Computed properties of Zn2TiSiO6 (P4/mmm)

This crystal was built from Ca2TiSiO6 (Fm-3m) by rearranging the Si and Ti atoms into a pattern of space group P4/mmm, then replacing Ca by Zn.

Structure relaxed by PBE in the program GPAW. Relaxed separately: the machine-learned potential SevenNet-l3i5.

Computing times, on virtual CPUs of a shared server
Method | k-points | One run
PBE (GPAW) | 5×5×6 | 4.5 min on 2 CPUs
SevenNet-l3i5 | n/a | under 1 s on 1 CPU
One run is the wall time to compute the 10-atom cell from scratch, at fixed geometry with those k-points, plus any analysis of its bands, orbitals and charges, which differs between methods.

A machine-learned potential finds that this structure, once disturbed, distorts and gains at least 364 meV per atom.

The crystal is tetragonal (P4/mmm). Its primitive cell in extended XYZ format, in Å:
10
Lattice="0 5.1745 0 0 0 5.1745 3.7749 0 0" pbc="T T T"
O 0 3.889 1.285
O 0 1.178 3.997
O 0 3.889 3.997
O 0 1.178 1.285
O 1.887 5.121 0.054
O 1.887 2.534 2.641
Si 0 5.121 0.054
Ti 0 2.534 2.641
Zn 1.887 5.121 2.641
Zn 1.887 2.534 0.054

Ti has 6 O at 1.89 to 1.92 Å; Si has 6 O at 1.74 to 1.89 Å.

Property | Method and value
Formation energy (eV/atom) | PBE gives −1.764, SevenNet-l3i5 gives −1.832
Volume per atom (Å³) | PBE gives 10.11, SevenNet-l3i5 gives 10.01
Bulk modulus (GPa) | SevenNet-l3i5 gives 210

It has no band gap in PBE.

At 0 K, SevenNet-l3i5 finds it unstable, with imaginary vibration at the zone centre (down to 325i cm⁻¹).